Relaxed structures: Ti2HfCN2

Films of Ti2HfCN2 with (010) faces were cut to different thicknesses. Each has the bulk's composition, and bare surfaces. Indices refer to the conventional cell of the ordered crystal (Immm). The in-plane lattice was held at the bulk's, and all atoms relaxed.

The (010) surface of Ti2HfCN2 (Immm), 4.4 Å film, relaxed in PBE (Quantum ESPRESSO):
12
Lattice="9.2653 0 0 0 3.0966 0 0 0 15.2178" pbc="T T F"
N 1.58 0 6.469
C 4.633 0 6.532
N 7.685 0 6.469
Hf 0 1.548 6.499
Ti 3.137 1.548 6.656
Ti 6.128 1.548 6.656
Ti 1.495 0 8.561
Ti 7.77 0 8.561
Hf 4.633 0 8.718
C 0 1.548 8.686
N 3.052 1.548 8.749
N 6.213 1.548 8.749

The (010) surface of Ti2HfCN2 (Immm), 6.7 Å film, relaxed in PBE (Quantum ESPRESSO):
18
Lattice="9.2653 0 0 0 3.0966 0 0 0 17.4356" pbc="T T F"
N 1.566 0 6.487
C 4.633 0 6.451
N 7.7 0 6.487
Hf 0 1.548 6.574
Ti 3.12 1.548 6.663
Ti 6.145 1.548 6.663
Ti 1.536 0 8.718
Hf 4.633 0 8.718
Ti 7.729 0 8.718
C 0 1.548 8.718
N 3.055 1.548 8.718
N 6.21 1.548 8.718
Ti 3.12 1.548 10.773
Ti 6.145 1.548 10.773
N 1.566 0 10.949
N 7.7 0 10.949
Hf 0 1.548 10.862
C 4.633 0 10.984

The (010) surface of Ti2HfCN2 (Immm), 8.9 Å film, relaxed in PBE (Quantum ESPRESSO):
24
Lattice="9.2653 0 0 0 3.0966 0 0 0 19.6533" pbc="T T F"
N 1.572 0 6.501
C 4.633 0 6.478
N 7.694 0 6.501
Hf 0 1.548 6.557
Ti 3.13 1.548 6.675
Ti 6.136 1.548 6.675
C 0 1.548 8.665
N 3.053 1.548 8.693
N 6.212 1.548 8.693
Ti 1.52 0 8.772
Hf 4.633 0 8.768
Ti 7.745 0 8.772
Hf 0 1.548 10.886
Ti 3.113 1.548 10.882
Ti 6.153 1.548 10.882
N 1.58 0 10.96
C 4.633 0 10.988
N 7.686 0 10.96
Ti 1.503 0 12.978
Ti 7.762 0 12.978
Hf 4.633 0 13.097
C 0 1.548 13.175
N 3.061 1.548 13.152
N 6.204 1.548 13.152
